Relaxed structures: Ga2SbBi

In Ga2SbBi, a fraction x of the Ga atoms was replaced by Al. Every composition used one cell of 8 atoms with 4 of these sites, and the atoms and the lattice relaxed.

Al2SbBi (I-42d), relaxed in PBE (VASP):
{"group": "I-42d", "cell": {"a": 6.331, "c": 12.652}, "sites": [["Al", "8d", 0.2408, 0.75, 0.125], ["Bi", "4b", 0, 0, 0.5], ["Sb", "4a", 0, 0, 0]]}
